Relaxed structures: NiFe

Biaxial strain was applied to NiFe in the (001) plane. Positive strain is tensile. The atoms and the rest of the lattice relaxed, so that the only stress is the imposed one.

NiFe (P4mm), -0.5% biaxial strain in the (001) plane, spin-polarized, relaxed in PBE (VASP):
{"group": "P4mm", "cell": {"a": 2.492, "c": 14.491}, "sites": [["Fe", "1a", 0, 0, 0.0047], ["Fe", "1b", 0.5, 0.5, 0.3747], ["Fe", "1b", 0.5, 0.5, 0.6231], ["Fe", "1b", 0.5, 0.5, 0.872], ["Ni", "1a", 0, 0, 0.2512], ["Ni", "1a", 0, 0, 0.4986], ["Ni", "1a", 0, 0, 0.7474], ["Ni", "1b", 0.5, 0.5, 0.1283]]}

NiFe (P4mm), -1% biaxial strain in the (001) plane, spin-polarized, relaxed in PBE (VASP):
{"group": "P4mm", "cell": {"a": 2.48, "c": 14.564}, "sites": [["Fe", "1a", 0, 0, 0.0046], ["Fe", "1b", 0.5, 0.5, 0.3748], ["Fe", "1b", 0.5, 0.5, 0.6231], ["Fe", "1b", 0.5, 0.5, 0.872], ["Ni", "1a", 0, 0, 0.2512], ["Ni", "1a", 0, 0, 0.4986], ["Ni", "1a", 0, 0, 0.7474], ["Ni", "1b", 0.5, 0.5, 0.1283]]}

NiFe (P4mm), -1.5% biaxial strain in the (001) plane, spin-polarized, relaxed in PBE (VASP):
{"group": "P4mm", "cell": {"a": 2.467, "c": 14.635}, "sites": [["Fe", "1a", 0, 0, 0.0044], ["Fe", "1b", 0.5, 0.5, 0.3748], ["Fe", "1b", 0.5, 0.5, 0.6232], ["Fe", "1b", 0.5, 0.5, 0.8721], ["Ni", "1a", 0, 0, 0.2511], ["Ni", "1a", 0, 0, 0.4987], ["Ni", "1a", 0, 0, 0.7475], ["Ni", "1b", 0.5, 0.5, 0.1283]]}

NiFe (P4mm), -1.5% biaxial strain in the (001) plane, other dimensions held, spin-polarized, relaxed in PBE (VASP):
{"group": "P4mm", "cell": {"a": 2.467, "c": 14.416}, "sites": [["Fe", "1a", 0, 0, 0.0046], ["Fe", "1b", 0.5, 0.5, 0.3747], ["Fe", "1b", 0.5, 0.5, 0.6232], ["Fe", "1b", 0.5, 0.5, 0.8722], ["Ni", "1a", 0, 0, 0.2511], ["Ni", "1a", 0, 0, 0.4986], ["Ni", "1a", 0, 0, 0.7476], ["Ni", "1b", 0.5, 0.5, 0.1282]]}
